Crystal record: NiRu2Cu5 (Pmmm)

This crystal was built from NiAg2Cu5 (Pmmm; itself made from Cu by substitution) by replacing Ag by Ru.

How was it computed?
VASP relaxed the cell in r2SCAN, with PBE PAW potentials (Ni, Cu, Ru_pv), a 500 eV cutoff, Gaussian smearing of 0.1 eV. A copy was also relaxed with PBEsol (VASP) and the machine-learned potential PET-OMat-S.

Computing times, on virtual CPUs of a shared AMD EPYC server
Method | k-points | One run
r2SCAN (VASP) | 15×7×6 | not given
r2SCAN (GPAW) | 15×7×6 | 4.7 min on 8 CPUs
PBEsol (VASP) | 15×7×6 | not given
PET-OMat-S | n/a | under 1 s on 1 CPU
One run is the wall time to compute the 8-atom cell from scratch, at fixed geometry with those k-points, plus any analysis of its bands, orbitals and charges, which differs between methods.

The properties listed below are for a state with no moment on Ni. The density of states is a broadened average over interpolated bands, and can be 20% or more from the value at the Fermi level itself.

Where are the atoms?
The crystal is orthorhombic (Pmmm). Its primitive cell in POSCAR format:
NiRu2Cu5
1.0
2.462 0 0
0 5.181 0
0 0 7.5698
Ni Cu Ru
1 5 2
Direct
0 0 0
0.5 0.247 0.2479
0 0.5 0.5
0.5 0.247 0.7521
0.5 0.753 0.7521
0.5 0.753 0.2479
0 0 0.5
0 0.5 0

What is known of its stability?
At 0 K, PET-OMat-S finds no imaginary vibration in a supercell of 64 atoms. In r2SCAN it is unstable against its elements.

What does the calculation predict?
Formation energy (eV/atom): r2SCAN gives 0.210, PBEsol gives 0.213, PET-OMat-S gives 0.204
Volume per atom (Å³): r2SCAN gives 12.07, PBEsol gives 11.90, PET-OMat-S gives 12.34
Bulk modulus (GPa): PET-OMat-S gives 178
Density of states at E_F (states/eV per atom): r2SCAN gives 0.84, PBEsol gives 0.91

It has no band gap in r2SCAN, and the states at the Fermi level are mainly Ru d, Ni d and Cu d.